Tetragonal CoNi2Fe2 from first principles

This crystal was derived from CoNi2Al2 (I4/mmm; itself made from Al by substitution) by replacing Al by Fe.

We optimised the atoms and lattice with plane-wave PBE in VASP, keeping the symmetry. For comparison we relaxed it with the machine-learned potential MACE-MPA-0.

Computing times, on virtual CPUs of a shared server
Method | k-points | One run
PBE (VASP) | 12×12×12 | 2.9 min on 4 CPUs
MACE-MPA-0 | n/a | under 1 s on 1 CPU
One run is the wall time to compute the 5-atom cell from scratch, at fixed geometry with those k-points, plus any analysis of its bands, orbitals and charges, which differs between methods.

The plasma energy is the unscreened one, from the bands' slopes on the Fermi surface, which was sampled on a fine grid of its own, and not on the k-mesh. It is not the plasmon's energy, which is shifted by transitions between bands. Among metals that have been measured, Drude fits to optical data mostly come within 10% of such values for simple and noble metals. They are up to about 40% lower for transition metals and their compounds, and lower still for strongly correlated ones. The mean over directions is a root mean square. The spins were started parallel, and another order may lie lower.

The crystal is tetragonal (I4/mmm). Its primitive cell in fractional coordinates:
a, b, c = 2.912, 2.912, 7.024 Å; α, β, γ = 101.96°, 78.04°, 90°
Fe 0.896 0.104 0.208
Fe 0.104 0.896 0.792
Co 0.5 0.5 0
Ni 0.6984 0.3016 0.6032
Ni 0.3016 0.6984 0.3968

Formation energy (eV/atom): PBE gives −0.026, MACE-MPA-0 gives 0.009
Spin moment per atom (μB): PBE gives 1.69
Volume per atom (Å³): PBE gives 11.39, MACE-MPA-0 gives 11.53
Drude plasma energy (mean over directions), in eV: PBE gives 5.64

It has no band gap in PBE, and the states at the Fermi level are mainly Ni d and Fe d. The force field EAM has no result, as it relaxes the parent to another structure.

At 0 K, MACE-MPA-0 finds almost no stiffness against one strain.